Relaxed structures: Hf2ZnIn

Films of Hf2ZnIn with (110) faces were cut to different thicknesses. Each has the bulk's composition, and bare surfaces. The in-plane lattice was held at the bulk's, and all atoms relaxed.

Hf2ZnIn (P4/mmm), relaxed in PBEsol (VASP):
{"group": "P4/mmm", "cell": {"a": 3.02, "c": 8.319}, "sites": [["Hf", "2g", 0, 0, 0.2259], ["In", "1d", 0.5, 0.5, 0.5], ["Zn", "1c", 0.5, 0.5, 0]]}

Hf2ZnIn (P4/mmm), relaxed in LDA (our DFT code):
{"group": "P4/mmm", "cell": {"a": 2.984, "c": 8.246}, "sites": [["Hf", "2g", 0, 0, 0.2253], ["In", "1d", 0.5, 0.5, 0.5], ["Zn", "1c", 0.5, 0.5, 0]]}

The (110) surface of Hf2ZnIn (P4/mmm), 4.3 Å film, relaxed in r2SCAN (our DFT code):
8
Lattice="8.2817 0 0 0 4.3395 0 0 0 15.1357" pbc="T T F"
In 4.141 0 6.272
Hf 2.063 2.17 6.543
Hf 6.219 2.17 6.543
Zn 0 0 6.756
Zn 0 2.17 8.38
Hf 2.063 0 8.593
Hf 6.219 0 8.593
In 4.141 2.17 8.864

The (110) surface of Hf2ZnIn (P4/mmm), 4.3 Å film, relaxed in PBEsol (VASP):
8
Lattice="8.319 0 0 0 4.2715 0 0 0 15.1357" pbc="T T F"
In 4.16 0 6.326
Hf 2.037 2.136 6.553
Hf 6.282 2.136 6.553
Zn 0 0 6.733
Zn 0 2.136 8.403
Hf 2.037 0 8.583
Hf 6.282 0 8.583
In 4.16 2.136 8.809

The (110) surface of Hf2ZnIn (P4/mmm), 4.3 Å film, relaxed in LDA (our DFT code):
8
Lattice="8.2471 0 0 0 4.2208 0 0 0 15.1357" pbc="T T F"
In 4.124 0 6.351
Hf 2.013 2.11 6.556
Hf 6.234 2.11 6.556
Zn 0 0 6.753
Zn 0 2.11 8.383
Hf 2.013 0 8.58
Hf 6.234 0 8.58
In 4.124 2.11 8.784

The (110) surface of Hf2ZnIn (P4/mmm), 6.4 Å film, relaxed in r2SCAN (our DFT code):
12
Lattice="8.2817 0 0 0 4.3395 0 0 0 17.2713" pbc="T T F"
In 4.141 0 6.245
Hf 1.88 2.17 6.514
Hf 6.402 2.17 6.514
Zn 0 0 6.637
Hf 2.034 0 8.636
Hf 6.248 0 8.636
Zn 0 2.17 8.636
In 4.141 2.17 8.636
Zn 0 0 10.635
Hf 1.88 2.17 10.758
Hf 6.402 2.17 10.758
In 4.141 0 11.026

The (110) surface of Hf2ZnIn (P4/mmm), 6.4 Å film, relaxed in PBEsol (VASP):
12
Lattice="8.319 0 0 0 4.2715 0 0 0 17.2713" pbc="T T F"
In 4.16 0 6.284
Hf 1.891 2.136 6.546
Hf 6.428 2.136 6.546
Zn 0 0 6.663
Hf 2.03 0 8.636
Hf 6.289 0 8.636
Zn 0 2.136 8.636
In 4.16 2.136 8.636
Zn 0 0 10.609
Hf 1.891 2.136 10.726
Hf 6.428 2.136 10.726
In 4.16 0 10.988

The (110) surface of Hf2ZnIn (P4/mmm), 6.4 Å film, relaxed in LDA (our DFT code):
12
Lattice="8.2471 0 0 0 4.2208 0 0 0 17.2713" pbc="T T F"
In 4.124 0 6.322
Hf 1.873 2.11 6.568
Hf 6.374 2.11 6.568
Zn 0 0 6.691
Hf 2.004 0 8.636
Hf 6.243 0 8.636
Zn 0 2.11 8.636
In 4.124 2.11 8.636
Zn 0 0 10.581
Hf 1.873 2.11 10.703
Hf 6.374 2.11 10.703
In 4.124 0 10.949

The (110) surface of Hf2ZnIn (P4/mmm), 8.5 Å film, relaxed in r2SCAN (our DFT code):
16
Lattice="8.2817 0 0 0 4.3395 0 0 0 19.407" pbc="T T F"
In 4.141 0 6.268
Hf 1.841 2.17 6.512
Hf 6.441 2.17 6.512
Zn 0 0 6.588
In 4.141 2.17 8.527
Hf 1.963 0 8.641
Hf 6.318 0 8.641
Zn 0 2.17 8.651
Zn 0 0 10.756
Hf 1.963 2.17 10.766
Hf 6.318 2.17 10.766
In 4.141 0 10.88
Zn 0 2.17 12.819
Hf 1.841 0 12.895
Hf 6.441 0 12.895
In 4.141 2.17 13.139

The (110) surface of Hf2ZnIn (P4/mmm), 8.5 Å film, relaxed in PBEsol (VASP):
16
Lattice="8.319 0 0 0 4.2715 0 0 0 19.407" pbc="T T F"
In 4.16 0 6.328
Zn 0 0 6.628
Hf 1.865 2.136 6.558
Hf 6.454 2.136 6.558
In 4.16 2.136 8.552
Hf 1.954 0 8.651
Hf 6.365 0 8.651
Zn 0 2.136 8.653
Zn 0 0 10.754
Hf 1.954 2.136 10.756
Hf 6.365 2.136 10.756
In 4.16 0 10.855
Hf 1.865 0 12.849
Hf 6.454 0 12.849
Zn 0 2.136 12.779
In 4.16 2.136 13.079

The (110) surface of Hf2ZnIn (P4/mmm), 8.5 Å film, relaxed in LDA (our DFT code):
16
Lattice="8.2471 0 0 0 4.2208 0 0 0 19.407" pbc="T T F"
In 4.124 0 6.381
Hf 1.85 2.11 6.591
Hf 6.397 2.11 6.591
Zn 0 0 6.671
In 4.124 2.11 8.567
Hf 1.928 0 8.665
Hf 6.319 0 8.665
Zn 0 2.11 8.659
Zn 0 0 10.748
Hf 1.928 2.11 10.742
Hf 6.319 2.11 10.742
In 4.124 0 10.84
Zn 0 2.11 12.736
Hf 1.85 0 12.816
Hf 6.397 0 12.816
In 4.124 2.11 13.026

The (110) surface of Hf2ZnIn (P4/mmm), 10.7 Å film, relaxed in r2SCAN (our DFT code):
20
Lattice="8.2817 0 0 0 4.3395 0 0 0 21.5427" pbc="T T F"
In 4.141 0 6.233
Zn 0 0 6.541
Hf 1.857 2.17 6.468
Hf 6.424 2.17 6.468
In 4.141 2.17 8.516
Hf 1.943 0 8.621
Hf 6.339 0 8.621
Zn 0 2.17 8.624
Zn 0 0 10.771
In 4.141 0 10.771
Hf 1.906 2.17 10.771
Hf 6.376 2.17 10.771
Hf 1.943 0 12.922
Hf 6.339 0 12.922
Zn 0 2.17 12.919
In 4.141 2.17 13.027
Zn 0 0 15.002
Hf 1.857 2.17 15.075
Hf 6.424 2.17 15.075
In 4.141 0 15.31

The (110) surface of Hf2ZnIn (P4/mmm), 10.7 Å film, relaxed in PBEsol (VASP):
20
Lattice="8.319 0 0 0 4.2715 0 0 0 21.5427" pbc="T T F"
In 4.16 0 6.306
Hf 1.883 2.136 6.534
Hf 6.436 2.136 6.534
Zn 0 0 6.597
Hf 1.94 0 8.648
Hf 6.379 0 8.648
Zn 0 2.136 8.639
In 4.16 2.136 8.559
Zn 0 0 10.771
In 4.16 0 10.771
Hf 1.903 2.136 10.771
Hf 6.416 2.136 10.771
Hf 1.94 0 12.894
Hf 6.379 0 12.894
Zn 0 2.136 12.903
In 4.16 2.136 12.984
Zn 0 0 14.945
Hf 1.883 2.136 15.009
Hf 6.436 2.136 15.009
In 4.16 0 15.237

The (110) surface of Hf2ZnIn (P4/mmm), 10.7 Å film, relaxed in LDA (our DFT code):
20
Lattice="8.2471 0 0 0 4.2208 0 0 0 21.5427" pbc="T T F"
In 4.124 0 6.376
Hf 1.868 2.11 6.587
Hf 6.379 2.11 6.587
Zn 0 0 6.659
In 4.124 2.11 8.592
Hf 1.915 0 8.678
Hf 6.333 0 8.678
Zn 0 2.11 8.662
Zn 0 0 10.771
In 4.124 0 10.771
Hf 1.876 2.11 10.771
Hf 6.371 2.11 10.771
Hf 1.915 0 12.865
Hf 6.333 0 12.865
Zn 0 2.11 12.88
In 4.124 2.11 12.95
Zn 0 0 14.884
Hf 1.868 2.11 14.956
Hf 6.379 2.11 14.956
In 4.124 0 15.166
